Relaxed structures: HfTaNbC3

In HfTaNbC3, one Nb atom in 5 was replaced by Ti, Mo or W. All runs used one cell of 30 atoms, in which the atoms and the lattice relaxed.

HfTaNbC3 (I4mm), relaxed in r2SCAN (VASP):
{"group": "I4mm", "cell": {"a": 3.199, "c": 13.562}, "sites": [["C", "2a", 0, 0, 0.1653], ["C", "2a", 0, 0, 0.4986], ["C", "2a", 0, 0, 0.8357], ["Hf", "2a", 0, 0, 0.6672], ["Nb", "2a", 0, 0, 0.3333], ["Ta", "2a", 0, 0, 0.9999]]}

Ti substituting for Nb in HfTaNbC3 (I4mm), 1 in 5, relaxed in r2SCAN (VASP):
{"group": "I4", "cell": {"a": 7.143, "c": 13.533}, "sites": [["C", "2a", 0, 0, 0.1032], ["C", "2a", 0, 0, 0.4334], ["C", "2a", 0, 0, 0.7641], ["C", "8c", 0.0987, 0.2971, 0.2641], ["C", "8c", 0.0996, 0.2997, 0.6015], ["C", "8c", 0.0998, 0.2996, 0.9346], ["Hf", "2a", 0, 0, 0.9314], ["Hf", "8c", 0.0995, 0.2995, 0.4327], ["Nb", "8c", 0.1056, 0.3015, 0.7664], ["Ta", "2a", 0, 0, 0.602], ["Ta", "8c", 0.0995, 0.299, 0.1004], ["Ti", "2a", 0, 0, 0.2672]]}

Ti substituting for Nb in HfTaNbC3 (I4mm), 1 in 5, relaxed in PBE (VASP):
{"group": "I4", "cell": {"a": 7.157, "c": 13.558}, "sites": [["C", "2a", 0, 0, 0.1034], ["C", "2a", 0, 0, 0.4333], ["C", "2a", 0, 0, 0.7642], ["C", "8c", 0.0988, 0.2974, 0.2642], ["C", "8c", 0.0997, 0.2997, 0.6016], ["C", "8c", 0.0998, 0.2997, 0.9344], ["Hf", "2a", 0, 0, 0.9318], ["Hf", "8c", 0.0995, 0.2995, 0.4326], ["Nb", "8c", 0.1043, 0.3012, 0.7664], ["Ta", "2a", 0, 0, 0.6015], ["Ta", "8c", 0.0995, 0.299, 0.1006], ["Ti", "2a", 0, 0, 0.2669]]}

Mo substituting for Nb in HfTaNbC3 (I4mm), 1 in 5, relaxed in r2SCAN (VASP):
{"group": "I4", "cell": {"a": 7.145, "c": 13.535}, "sites": [["C", "2a", 0, 0, 0.1009], ["C", "2a", 0, 0, 0.436], ["C", "2a", 0, 0, 0.7637], ["C", "8c", 0.1004, 0.3002, 0.6016], ["C", "8c", 0.1006, 0.3, 0.9346], ["C", "8c", 0.1015, 0.3018, 0.2644], ["Hf", "2a", 0, 0, 0.9311], ["Hf", "8c", 0.0994, 0.2991, 0.4323], ["Mo", "2a", 0, 0, 0.2672], ["Nb", "8c", 0.111, 0.3042, 0.7664], ["Ta", "2a", 0, 0, 0.6006], ["Ta", "8c", 0.0982, 0.2979, 0.1007]]}

Mo substituting for Nb in HfTaNbC3 (I4mm), 1 in 5, relaxed in PBE (VASP):
{"group": "I4", "cell": {"a": 7.158, "c": 13.562}, "sites": [["C", "2a", 0, 0, 0.1015], ["C", "2a", 0, 0, 0.4353], ["C", "2a", 0, 0, 0.7639], ["C", "8c", 0.1003, 0.3002, 0.6016], ["C", "8c", 0.1004, 0.3, 0.9344], ["C", "8c", 0.1015, 0.3011, 0.2644], ["Hf", "2a", 0, 0, 0.9316], ["Hf", "8c", 0.0996, 0.2993, 0.4323], ["Mo", "2a", 0, 0, 0.2672], ["Nb", "8c", 0.1086, 0.3038, 0.7665], ["Ta", "2a", 0, 0, 0.6003], ["Ta", "8c", 0.0987, 0.2984, 0.1007]]}

W substituting for Nb in HfTaNbC3 (I4mm), 1 in 5, relaxed in r2SCAN (VASP):
{"group": "I4", "cell": {"a": 7.139, "c": 13.528}, "sites": [["C", "2a", 0, 0, 0.1029], ["C", "2a", 0, 0, 0.4332], ["C", "2a", 0, 0, 0.764], ["C", "8c", 0.1001, 0.3002, 0.6014], ["C", "8c", 0.1003, 0.3, 0.9347], ["C", "8c", 0.1008, 0.2977, 0.2644], ["Hf", "2a", 0, 0, 0.9324], ["Hf", "8c", 0.1, 0.2997, 0.4324], ["Nb", "8c", 0.1048, 0.303, 0.7667], ["Ta", "2a", 0, 0, 0.5999], ["Ta", "8c", 0.0996, 0.2995, 0.1004], ["W", "2a", 0, 0, 0.2678]]}

W substituting for Nb in HfTaNbC3 (I4mm), 1 in 5, relaxed in PBE (VASP):
{"group": "I4", "cell": {"a": 7.153, "c": 13.559}, "sites": [["C", "2a", 0, 0, 0.1032], ["C", "2a", 0, 0, 0.4328], ["C", "2a", 0, 0, 0.7642], ["C", "8c", 0.1001, 0.3003, 0.6015], ["C", "8c", 0.1001, 0.2967, 0.2644], ["C", "8c", 0.1002, 0.3002, 0.9345], ["Hf", "2a", 0, 0, 0.9331], ["Hf", "8c", 0.1, 0.2998, 0.4324], ["Nb", "8c", 0.1009, 0.3011, 0.7667], ["Ta", "2a", 0, 0, 0.5995], ["Ta", "8c", 0.0999, 0.2998, 0.1004], ["W", "2a", 0, 0, 0.2676]]}
